Relaxed structures: WCo3

In WCo3, a fraction x of the Co atoms was replaced by Pt. Every composition used one cell of 8 atoms with 6 of these sites, and the atoms and the lattice relaxed.

WCo3 (P63/mmc), spin-polarized, relaxed in optPBE-vdW (VASP):
{"group": "P6_3/mmc", "cell": {"a": 5.117, "c": 4.103}, "sites": [["Co", "6h", 0.162, 0.324, 0.25], ["W", "2d", "1/3", "2/3", 0.75]]}

WCo2Pt (Cmcm), relaxed in PBEsol (VASP):
{"group": "Cmcm", "cell": {"a": 5.377, "b": 8.905, "c": 4.167}, "sites": [["Co", "8g", 0.2439, 0.4182, 0.75], ["Pt", "4c", 0, 0.1603, 0.75], ["W", "4c", 0, 0.3475, 0.25]]}

WCoPt2 (Cmcm), spin-polarized, relaxed in r2SCAN (VASP):
{"group": "Cmcm", "cell": {"a": 5.392, "b": 9.66, "c": 4.394}, "sites": [["Co", "4c", 0, 0.165, 0.25], ["Pt", "8g", 0.2494, 0.0887, 0.75], ["W", "4c", 0, 0.3281, 0.75]]}

WCoPt2 (Cmcm), spin-polarized, relaxed in optPBE-vdW (VASP):
{"group": "Cmcm", "cell": {"a": 5.418, "b": 9.622, "c": 4.453}, "sites": [["Co", "4c", 0, 0.1744, 0.25], ["Pt", "8g", 0.2499, 0.4123, 0.25], ["W", "4c", 0, 0.3264, 0.75]]}

W2CoPt5 (Amm2), relaxed in PBEsol (VASP):
{"group": "Amm2", "cell": {"a": 4.509, "b": 5.423, "c": 9.493}, "sites": [["Co", "2b", 0.5, 0, 0.1757], ["Pt", "2a", 0, 0, 0.8287], ["Pt", "4d", 0, 0.25, 0.0869], ["Pt", "4e", 0.5, 0.2421, 0.4133], ["W", "2a", 0, 0, 0.3282], ["W", "2b", 0.5, 0, 0.6671]]}
